Magnetic moments of BaTm2NiSe5 (I4/mcm)

The starting structure is that of BaNd2FeS5 (I4/mcm), with Nd replaced by Tm, Fe replaced by Ni, and S replaced by Se.

VASP relaxed the atoms and the lattice in PBE, with PBE PAW potentials (Ni_pv, Se, Ba_sv_GW, Tm_3), a 520 eV cutoff, Gaussian smearing of 0.05 eV and 4×4×4 k-points along the computed cell's own vectors. The spins are collinear and spin–orbit coupling is left out, so no moment has an orbital part. An atom's moment is the part within a sphere round it, so the atoms' moments needn't add up to the cell's. In a test, such moments on V to Ni lay typically 0.2 to 0.4 μB from measured ordered moments. In a test, a search of spin orders like the one below ended with antiparallel spins for three in four known antiferromagnets, and with parallel ones for seven in eight ferromagnets.

Computing times, on virtual CPUs of a shared server
Method | k-points | Work | Runs | Total CPU time
PBE (VASP) | 4×4×4 | 1 cell of 18 atoms, relaxed | 5 | 2.6 h
A total includes any relaxation, mostly from another method's geometry, and further runs for band edges, spin states, other properties or references, whose cells and meshes can differ.

The 4f electrons of Tm are frozen in the core, as in Tm³⁺, so no computed moment includes theirs. By Hund's rules the free ion has 7 μB, from spin and orbit together, and a crystal's field can lower that. The PBE formation energy is against the pure elements, each relaxed by the same method. It includes the fitted corrections of Wang et al. (2021) that the Materials Project uses: −0.472 eV for each Se. In a test on known compounds, such values lay typically 0.05 eV per atom from measured enthalpies, and over 0.18 in one case of ten. It doesn't show whether the crystal is stable against other compounds.

The crystal is tetragonal (I4/mcm). Its 18-atom cell in POSCAR format:
BaTm2NiSe5
1.0
-3.938 3.938 7.0566
3.938 -3.938 7.0566
3.938 3.938 -7.0566
Ni Se Ba Tm
2 10 2 4
Direct
0.75 0.25 0.5
0.25 0.75 0.5
0.4839 0.9839 0.2088
0.2249 0.7249 0.2088
0.5161 0.0161 0.7912
0.0161 0.2249 0.5
0.7249 0.5161 0.5
0.9839 0.7751 0.5
0.2751 0.4839 0.5
0.7751 0.2751 0.7912
0.5 0.5 0
0 0 0
0.25 0.25 0
0.75 0.75 0
0.3435 0.1565 0.5
0.1565 0.6565 0.8129
0.8435 0.3435 0.1871
0.6565 0.8435 0.5

Spin moments in μB, without the 4f electrons of Tm, in the same order of atoms:
PBE: 0.99 −0.99 0.08 −0.08 −0.08 0.08 0.08 −0.08 −0.08 0.08 0.00 0.00 0.00 0.00 0.00 0.00 0.00 0.00

Net spin moment of the 18-atom cell, without the 4f electrons of Tm: PBE gives 0.00 μB
Formation energy: PBE gives −1.710 eV/atom
Volume: PBE gives 24.32 Å³ per atom

In PBE the state given has antiparallel spins that cancel, and no gap or one of under 0.1 eV. Its spins started with sizes of 3 μB on Ni. The crystal was first relaxed from a start with parallel spins, and one other pattern of signs was then tried at that geometry. That lay 16 meV per atom of Ni below the first state, so it was relaxed in its turn and is the one given. The first had parallel spins, with a net moment of 3.95 μB for this cell. An order that wasn't tried may lie lower. The relaxation kept the symmetry of the atoms and their starting spins. Any distortions of under 0.02 Å were then averaged out.